Relaxed structures: MgCu2O4

The amount of N in MgCu2O4 was varied, by putting it in place of one O atom (next to 2 Cu and 2 Mg) in cells of 28 and 14 atoms. In each cell the atoms and the lattice relaxed.

MgCu2O4 (Imma), spin-polarized, relaxed in PBEsol:
{"group": "Imma", "cell": {"a": 5.809, "b": 5.848, "c": 8.206}, "sites": [["Cu", "4a", 0, 0, 0], ["Cu", "4e", 0, 0.25, 0.363], ["Mg", "4d", 0.25, 0.25, 0.75], ["O", "8h", 0, 0.0124, 0.771], ["O", "8i", 0.2342, 0.25, 0.0013]]}

N substituting for O (next to 2 Cu and 2 Mg) in MgCu2O4 (Imma), 6.25% N, spin-polarized, relaxed in PBEsol:
28
Lattice="0 -5.8244 0 -5.8624 0 -0.0213 -0.0295 0 -8.2115" pbc="T T T"
N -4.369 -4.368 -8.031
O -1.407 -4.368 -8.038
Cu -2.988 -1.456 -7.281
O -5.865 -5.732 -6.185
O -2.938 -5.731 -6.174
Cu -4.391 -4.368 -6.175
Cu -1.47 -4.368 -6.155
O -5.865 -3.004 -6.185
O -2.938 -3.006 -6.174
Cu -5.866 -1.456 -5.064
O -4.332 -4.368 -4.276
O -1.54 -4.368 -4.284
Mg -2.945 -5.821 -4.112
Mg -2.945 -2.915 -4.112
O -1.551 -1.456 -3.953
O -4.338 -1.456 -3.949
Cu -5.872 -4.368 -3.193
O -2.935 -2.814 -2.065
O -0.022 -2.817 -2.062
Cu -4.415 -1.456 -2.071
Cu -1.489 -1.456 -2.07
O -2.935 -0.098 -2.065
O -0.022 -0.095 -2.062
Cu -2.938 -4.368 -0.935
O -4.502 -1.456 -0.187
O -1.442 -1.456 -0.188
Mg -0.069 -2.883 -0.001
Mg -0.069 -0.03 -0.001

N substituting for O (next to 2 Cu and 2 Mg) in MgCu2O4 (Imma), 12.5% N, spin-polarized, relaxed in PBEsol:
14
Lattice="0 -5.8334 0 2.9642 -2.9167 4.1351 -2.9101 -2.9167 4.096" pbc="T T T"
O 0.037 -5.736 2.037
O 0.037 -3.014 2.037
Cu -1.449 -4.375 2.057
Cu 0.033 -7.292 3.183
O -1.533 -4.375 3.934
O 1.525 -4.375 3.956
Mg 2.893 -5.8 4.138
Mg 2.893 -2.95 4.138
N -1.377 -7.292 4.29
O 1.583 -7.292 4.306
Cu 0.006 -4.375 5.064
Cu -1.416 -7.292 6.15
O 0.042 -8.656 6.173
O 0.042 -5.928 6.173
